Tetragonal Zr2PtCo3Si4 from first principles

This crystal was derived from Zr2PtNi3Si4 (P-4m2) by replacing Ni by Co.

How was it computed?
Our DFT code relaxed the cell in r2SCAN, with our DFT code's soft PAW datasets, plane waves to 500 eV, Gaussian smearing of 0.1 eV. A copy was also relaxed with the hybrid HISS+SOC (our DFT code) and PBEsol (our DFT code).

Computing times, on virtual CPUs of a shared AMD EPYC server
Method | k-points | One run
r2SCAN (our DFT code) | 8×8×3 | 53 s on 1 CPU
PBEsol (our DFT code) | 8×8×3 | 34 s on 1 CPU
SCAN (VASP) | 8×8×3 | not given
HISS+SOC (our DFT code) | 8×8×3 | 2.5 min on 16 CPUs
One run is the wall time to compute the 10-atom cell from scratch, at fixed geometry with those k-points, plus any analysis of its bands, orbitals and charges, which differs between methods.

The properties listed below are for a state with no moment on Co. HISS+SOC tends to make a metal's bands too wide and its moments too large, so a GGA is often nearer to measurement. HISS is a doubly range-separated hybrid on PBE, with exact exchange only at middle range. The density of states is a broadened average over interpolated bands, and can be 20% or more from the value at the Fermi level itself.

Where are the atoms?
The crystal is tetragonal (P-4m2). Its primitive cell in extended XYZ format, in Å:
10
Lattice="3.8374 0 0 0 3.8374 0 0 0 9.4368" pbc="T T T"
Si 1.919 1.919 4.718
Si 0 0 4.718
Si 0 1.919 8.038
Si 1.919 0 1.399
Co 0 0 0
Co 0 1.919 5.869
Co 1.919 0 3.568
Zr 0 1.919 2.494
Zr 1.919 0 6.943
Pt 1.919 1.919 0

What does the calculation predict?
Property | r2SCAN | HISS+SOC | PBEsol
Formation energy (eV/atom) | −0.799 | n/a | −0.908
Volume per atom (Å³) | 13.90 | 13.53 | 13.74
Bulk modulus (GPa) | 200 | n/a | 203
Density of states at E_F (states/eV per atom) | 0.47 | 0.31 | 0.49
Shear modulus (GPa) | 92 | n/a | 88
Debye temperature from elasticity (K) | 470 | n/a | 459

It has no band gap in r2SCAN, and the states at the Fermi level are mainly Co d and Zr d. It has none in HISS+SOC either. VdW-DF2 in the program VASP disagrees on the volume per atom, giving 15.04 Å³.

What is known of its stability?
At 0 K, PBEsol finds no imaginary vibration at the zone centre.